Relaxed structures: InGa2AlO6

A uniaxial stress strained InGa2AlO6 along [0001]. Positive strain is tensile. The atoms and the rest of the lattice relaxed, so that the only stress is the imposed one.

InGa2AlO6 (R3), +0.5% uniaxial strain along [0001], relaxed in PBEsol (VASP):
{"group": "R3", "cell": {"a": 5.083, "c": 13.545}, "sites": [["Al", "3a", 0, 0, 0.1475], ["Ga", "3a", 0, 0, 0.3575], ["Ga", "3a", 0, 0, 0.648], ["In", "3a", 0, 0, 0.8642], ["O", "9b", 0.0058, 0.647, 0.413], ["O", "9b", 0.0306, 0.4011, 0.9146]]}

InGa2AlO6 (R3), +1% uniaxial strain along [0001], relaxed in PBEsol (VASP):
{"group": "R3", "cell": {"a": 5.078, "c": 13.612}, "sites": [["Al", "3a", 0, 0, 0.1476], ["Ga", "3a", 0, 0, 0.3572], ["Ga", "3a", 0, 0, 0.6482], ["In", "3a", 0, 0, 0.8637], ["O", "9b", 0.0057, 0.6471, 0.4131], ["O", "9b", 0.0305, 0.401, 0.9147]]}

InGa2AlO6 (R3), +1.5% uniaxial strain along [0001], relaxed in PBEsol (VASP):
{"group": "R3", "cell": {"a": 5.072, "c": 13.68}, "sites": [["Al", "3a", 0, 0, 0.1477], ["Ga", "3a", 0, 0, 0.3569], ["Ga", "3a", 0, 0, 0.6484], ["In", "3a", 0, 0, 0.8632], ["O", "9b", 0.0057, 0.6473, 0.4131], ["O", "9b", 0.0304, 0.4009, 0.9148]]}

InGa2AlO6 (R3), +1.5% uniaxial strain along [0001], other dimensions held, relaxed in PBEsol (VASP):
{"group": "R3", "cell": {"a": 5.088, "c": 13.68}, "sites": [["Al", "3a", 0, 0, 0.8524], ["Ga", "3a", 0, 0, 0.3519], ["Ga", "3a", 0, 0, 0.6431], ["In", "3a", 0, 0, 0.1368], ["O", "9b", 0.0251, 0.686, 0.9202], ["O", "9b", 0.0673, 0.364, 0.4185]]}
